Computed properties of ScHfZnSn (P4mm)

ScHfZnSn was modelled from ScHfZnIn (P4mm) by replacing In by Sn.

How was it computed?
We optimised the atoms and lattice with plane-wave r2SCAN in our DFT code, keeping the symmetry. For comparison we relaxed it with PBEsol (our DFT code).

Computing times, on virtual CPUs of a shared AMD EPYC server
Method | k-points | One run
r2SCAN (our DFT code) | 12×12×5 | 57 s on 1 CPU
PBEsol (our DFT code) | 12×12×5 | 31 s on 1 CPU
r2SCAN+rVV10 (VASP) | 12×12×5 | not given
HSE06 (our DFT code) | 10×10×4 | 67 s on 4 CPUs
HISS (our DFT code) | 10×10×4 | 51 s on 4 CPUs
One run is the wall time to compute the 4-atom cell from scratch, at fixed geometry with those k-points, plus any analysis of its bands, orbitals and charges, which differs between methods.

The plasma energy is the unscreened one, from the bands' slopes on the Fermi surface, which was sampled on a fine grid of its own, and not on the k-mesh. It is not the plasmon's energy, which is shifted by transitions between bands. Among metals that have been measured, Drude fits to optical data mostly come within 10% of such values for simple and noble metals. They are up to about 40% lower for transition metals and their compounds, and lower still for strongly correlated ones. The mean over directions is a root mean square. Spin-orbit coupling can matter with Hf: in tests on metals with 5d elements, it lowered the plasma energy by 5% typically and 17% at most. The resistivity is only the part that phonons cause in a perfect, ordered crystal, by the Boltzmann equation with harmonic phonons and no thermal expansion. In tests, half of 74 compounds measured 1.1 to 2 times r2SCAN's value, or 1.2 to 2.1 times PBEsol's, in part from their defects. A quarter measured more, carbides often several times as much, and a few about a third less than was computed. Spin-orbit coupling is left out, and can matter with Hf: in tests with Ta, W, Re, Ir and Pt, leaving it out put the resistivity 4 to 36% low. With a mean free path under about 3 nm a real metal's resistivity begins to saturate. That is left out, and may be why PBEsol puts titanium's and vanadium's about 25% high. The mean over directions is the inverse of the mean conductivity, and is near a polycrystal's value.

Where are the atoms?
The crystal is tetragonal, P4mm (No. 99), with a = 3.123 Å, c = 8.217 Å. Its sites are Sc 1a (0, 0, 0.005); Zn 1b (1/2, 1/2, 0.231); Sn 1b (1/2, 1/2, 0.727); Hf 1a (0, 0, 0.457).

What is known of its stability?
At 0 K, r2SCAN finds an imaginary vibration in a supercell of 128 atoms, which may only come from too few k-points, though PBEsol finds no imaginary vibration in a supercell of 200 atoms.

What does the calculation predict?
Property | Method and value
Formation energy (eV/atom) | r2SCAN gives −0.304, PBEsol gives −0.334
Volume per atom (Å³) | r2SCAN gives 20.04, PBEsol gives 19.51
Resistivity from phonons at 300 K (mean over directions), in μΩ cm | PBEsol gives 69.7
Drude plasma energy (mean over directions), in eV | r2SCAN gives 4.02, PBEsol gives 3.92

It has no band gap in r2SCAN, and the states at the Fermi level are mainly Sc d and Hf d. It has none in HSE06 or HISS either. MS0 in the program VASP has no result, as its relaxation didn't settle in 14 steps.